Relaxed structures: NbMoSe4

Sheets with different numbers of (100) layers were taken from layered NbMoSe4, stacked as in the bulk. Indices refer to the conventional cell of the ordered crystal (Pmma). On the hexagonal axes of the simpler crystal in which Nb and Mo aren't told apart, (100) is of the type {0001}. Each sheet stands free in vacuum, and its atoms and in-plane lattice relaxed.

NbMoSe4 (Pmma), relaxed in r2SCAN+D3(BJ)-ATM:
{"group": "Pmma", "cell": {"a": 12.961, "b": 3.389, "c": 5.874}, "sites": [["Mo", "2f", 0.25, 0.5, 0.1603], ["Nb", "2e", 0.25, 0, 0.6736], ["Se", "4i", 0.1246, 0, 0.3291], ["Se", "4j", 0.1202, 0.5, 0.8367]]}

A sheet of NbMoSe4 (Pmma), 1 layer, relaxed in PBE+D3(BJ):
6
Lattice="3.3639 0 0 0 5.8299 0 0 0 16.3875" pbc="T T F"
Se 1.682 0.958 6.502
Se 0 3.922 6.534
Nb 0 1.931 8.194
Mo 1.682 4.883 8.194
Se 1.682 0.958 9.886
Se 0 3.922 9.854

A sheet of NbMoSe4 (Pmma), 1 layer, relaxed in r2SCAN+D3(BJ)-ATM:
6
Lattice="3.395 0 0 0 5.8828 0 0 0 16.3875" pbc="T T F"
Se 1.698 0.968 6.515
Se 0 3.956 6.567
Nb 0 1.929 8.194
Mo 1.698 4.946 8.194
Se 0 3.956 9.82
Se 1.698 0.968 9.872

A sheet of NbMoSe4 (Pmma), 2 layers, relaxed in PBE+D3(BJ):
12
Lattice="3.3525 0 0 0 5.8113 0 0 0 22.6393" pbc="T T F"
Se 1.676 0.95 6.466
Se 0 3.908 6.509
Nb 0 1.92 8.17
Mo 1.676 4.868 8.178
Se 0 3.902 9.828
Se 1.676 0.955 9.865
Se 0 1.91 12.811
Se 1.676 4.856 12.774
Mo 1.676 0.944 14.461
Nb 0 3.891 14.469
Se 0 1.903 16.131
Se 1.676 4.862 16.173

A sheet of NbMoSe4 (Pmma), 2 layers, relaxed in r2SCAN+D3(BJ)-ATM:
12
Lattice="3.3934 0 0 0 5.8778 0 0 0 22.6393" pbc="T T F"
Se 1.697 0.96 6.397
Se 0 3.948 6.453
Nb 0 1.921 8.08
Mo 1.697 4.936 8.084
Se 0 3.944 9.705
Se 1.697 0.964 9.757
Se 0 1.934 12.935
Se 1.697 4.914 12.882
Mo 1.697 0.942 14.555
Nb 0 3.957 14.56
Se 0 1.929 16.187
Se 1.697 4.918 16.242

A sheet of NbMoSe4 (Pmma), 3 layers, relaxed in PBE+D3(BJ):
18
Lattice="3.3485 0 0 0 5.8046 0 0 0 28.8912" pbc="T T F"
Se 1.674 0.952 6.428
Se 0 3.905 6.492
Nb 0 1.906 8.148
Mo 1.674 4.881 8.157
Se 0 3.897 9.798
Se 1.674 0.96 9.852
Se 1.674 4.851 12.748
Se 0 1.902 12.788
Mo 1.674 0.942 14.446
Nb 0 3.88 14.446
Se 0 1.902 16.103
Se 1.674 4.851 16.143
Se 1.674 0.96 19.039
Se 0 3.897 19.093
Nb 0 1.906 20.744
Mo 1.674 4.881 20.734
Se 0 3.905 22.399
Se 1.674 0.952 22.463

A sheet of NbMoSe4 (Pmma), 3 layers, relaxed in r2SCAN+D3(BJ)-ATM:
18
Lattice="3.3922 0 0 0 5.877 0 0 0 28.8912" pbc="T T F"
Se 1.696 0.962 6.288
Se 0 3.95 6.346
Nb 0 1.921 7.973
Mo 1.696 4.94 7.978
Se 0 3.945 9.597
Se 1.696 0.966 9.652
Se 0 1.934 12.82
Se 1.696 4.917 12.767
Mo 1.696 0.946 14.446
Nb 0 3.955 14.446
Se 0 1.934 16.071
Se 1.696 4.917 16.124
Se 1.696 0.966 19.239
Se 0 3.945 19.294
Nb 0 1.921 20.918
Mo 1.696 4.94 20.913
Se 0 3.95 22.545
Se 1.696 0.962 22.604

A sheet of NbMoSe4 (Pmma), 4 layers, relaxed in r2SCAN+D3(BJ)-ATM:
24
Lattice="3.3914 0 0 0 5.8763 0 0 0 35.143" pbc="T T F"
Se 1.696 0.96 6.173
Se 0 3.948 6.233
Nb 0 1.918 7.86
Mo 1.696 4.939 7.865
Se 1.696 0.965 9.539
Se 0 3.943 9.484
Se 0 1.933 12.713
Se 1.696 4.916 12.657
Mo 1.696 0.944 14.339
Nb 0 3.955 14.338
Se 0 1.933 15.963
Se 1.696 4.916 16.017
Se 1.696 0.961 19.126
Se 0 3.943 19.18
Nb 0 1.921 20.805
Mo 1.696 4.933 20.804
Se 0 3.944 22.43
Se 1.696 0.96 22.486
Se 1.696 4.912 25.604
Se 0 1.934 25.659
Mo 1.696 0.938 27.278
Nb 0 3.958 27.283
Se 0 1.929 28.91
Se 1.696 4.916 28.97
